Relaxed structures: Cs2Sr2AsSb

One point defect at a time was put into Cs2Sr2AsSb: Cs-on-Sr antisite; Cs vacancy (9-fold site); Cs vacancy (14-fold site). The perfect cell has 24 atoms. Its lattice was held, and the atoms relaxed.

Cs2Sr2AsSb (P4mm), relaxed in r2SCAN+rVV10:
{"group": "P4mm", "cell": {"a": 5.543, "c": 8.551}, "sites": [["As", "1a", 0, 0, 0.1875], ["Cs", "1a", 0, 0, 0.7512], ["Cs", "1b", 0.5, 0.5, 0.0022], ["Sb", "1b", 0.5, 0.5, 0.5687], ["Sr", "2c", 0, 0.5, 0.3599]]}

A neutral Cs-on-Sr antisite in Cs2Sr2AsSb (P4mm), 24-atom cell, spin-polarized, relaxed in r2SCAN:
{"group": "Imm2", "cell": {"a": 11.182, "b": 11.182, "c": 17.253}, "sites": [["As", "4c", 0.2183, 0, 0.9114], ["As", "4c", 0.2479, 0, 0.4043], ["Cs", "2b", 0, 0.5, 0.3435], ["Cs", "4c", 0.225, 0.5, 0.123], ["Cs", "4c", 0.2476, 0.5, 0.6266], ["Cs", "4d", 0, 0.2287, 0.5011], ["Cs", "4d", 0, 0.2329, 0.9961], ["Sb", "4d", 0, 0.2423, 0.2127], ["Sb", "4d", 0, 0.2568, 0.7141], ["Sr", "2a", 0, 0, 0.3172], ["Sr", "2a", 0, 0, 0.8038], ["Sr", "2b", 0, 0.5, 0.8231], ["Sr", "8e", 0.2497, 0.2491, 0.8188]]}

A neutral Cs-on-Sr antisite in Cs2Sr2AsSb (P4mm), 24-atom cell, spin-polarized, relaxed in PBEsol (doubtful):
{"group": "Imm2", "cell": {"a": 11.024, "b": 11.024, "c": 16.964}, "sites": [["As", "4c", 0.218, 0, 0.9123], ["As", "4c", 0.2469, 0, 0.4059], ["Cs", "2b", 0, 0.5, 0.3435], ["Cs", "4c", 0.2249, 0.5, 0.1233], ["Cs", "4c", 0.2461, 0.5, 0.6266], ["Cs", "4d", 0, 0.2267, 0.5006], ["Cs", "4d", 0, 0.2315, 0.9954], ["Sb", "4d", 0, 0.2434, 0.2111], ["Sb", "4d", 0, 0.258, 0.7126], ["Sr", "2a", 0, 0, 0.3167], ["Sr", "2a", 0, 0, 0.8033], ["Sr", "2b", 0, 0.5, 0.8242], ["Sr", "8e", 0.2499, 0.2479, 0.8194]]}

A neutral Cs-on-Sr antisite in Cs2Sr2AsSb (P4mm), 24-atom cell, spin-polarized, relaxed in r2SCAN+rVV10:
{"group": "Imm2", "cell": {"a": 11.085, "b": 11.085, "c": 17.101}, "sites": [["As", "4c", 0.2198, 0, 0.9131], ["As", "4c", 0.2484, 0, 0.4058], ["Cs", "2b", 0, 0.5, 0.3413], ["Cs", "4c", 0.2286, 0.5, 0.1229], ["Cs", "4c", 0.2484, 0.5, 0.6265], ["Cs", "4d", 0, 0.2336, 0.4999], ["Cs", "4d", 0, 0.2364, 0.9958], ["Sb", "4d", 0, 0.2418, 0.2115], ["Sb", "4d", 0, 0.2561, 0.713], ["Sr", "2a", 0, 0, 0.3182], ["Sr", "2a", 0, 0, 0.8052], ["Sr", "2b", 0, 0.5, 0.8226], ["Sr", "8e", 0.25, 0.2514, 0.3192]]}

A neutral Cs vacancy (14-fold site) in Cs2Sr2AsSb (P4mm), 24-atom cell, spin-polarized, relaxed in r2SCAN:
{"group": "I4mm", "cell": {"a": 11.182, "c": 17.253}, "sites": [["As", "2a", 0, 0, 0.1485], ["As", "2a", 0, 0, 0.6561], ["As", "4b", 0, 0.5, 0.1538], ["Cs", "2a", 0, 0, 0.8699], ["Cs", "4b", 0, 0.5, 0.3739], ["Cs", "8c", 0.2276, 0.2276, 0.254], ["Sb", "8c", 0.248, 0.248, 0.9679], ["Sr", "8d", 0, 0.2464, 0.5696], ["Sr", "8d", 0, 0.2519, 0.0675]]}

A neutral Cs vacancy (14-fold site) in Cs2Sr2AsSb (P4mm), 24-atom cell, spin-polarized, relaxed in PBEsol:
{"group": "I4mm", "cell": {"a": 11.024, "c": 16.964}, "sites": [["As", "2a", 0, 0, 0.1504], ["As", "2a", 0, 0, 0.6577], ["As", "4b", 0, 0.5, 0.1553], ["Cs", "2a", 0, 0, 0.8713], ["Cs", "4b", 0, 0.5, 0.3747], ["Cs", "8c", 0.2283, 0.2283, 0.2532], ["Sb", "8c", 0.2479, 0.2479, 0.966], ["Sr", "8d", 0, 0.2464, 0.5694], ["Sr", "8d", 0, 0.2511, 0.068]]}

A neutral Cs vacancy (14-fold site) in Cs2Sr2AsSb (P4mm), 24-atom cell, spin-polarized, relaxed in r2SCAN+rVV10:
{"group": "I4mm", "cell": {"a": 11.085, "c": 17.101}, "sites": [["As", "2a", 0, 0, 0.1508], ["As", "2a", 0, 0, 0.6577], ["As", "4b", 0, 0.5, 0.1553], ["Cs", "2a", 0, 0, 0.8707], ["Cs", "4b", 0, 0.5, 0.3736], ["Cs", "8c", 0.2297, 0.2297, 0.253], ["Sb", "8c", 0.2477, 0.2477, 0.9666], ["Sr", "8d", 0, 0.2464, 0.5693], ["Sr", "8d", 0, 0.2518, 0.0684]]}
